Relaxed structures: CuCl

In CuCl, every Cl atom was replaced by F, Br or I. Each began in the structure of CuCl, and the atoms and the lattice relaxed within its symmetry.

CuF (F-43m), unstable to distortion according to a learned potential, relaxed in PBE (GPAW):
{"group": "F-43m", "cell": {"a": 4.89}, "sites": [["Cu", "4a", 0, 0, 0], ["F", "4c", 0.25, 0.25, 0.25]]}

CuBr (F-43m), relaxed in PBE (GPAW):
{"group": "F-43m", "cell": {"a": 5.743}, "sites": [["Br", "4c", 0.25, 0.25, 0.25], ["Cu", "4a", 0, 0, 0]]}

CuI (F-43m), relaxed in PBE (GPAW):
{"group": "F-43m", "cell": {"a": 6.107}, "sites": [["Cu", "4a", 0, 0, 0], ["I", "4d", 0.25, 0.25, 0.75]]}

CuBr (F-43m), held on the lattice of CuCl, relaxed in PBE (GPAW):
{"group": "F-43m", "cell": {"a": 5.44}, "sites": [["Br", "4c", 0.25, 0.25, 0.25], ["Cu", "4a", 0, 0, 0]]}
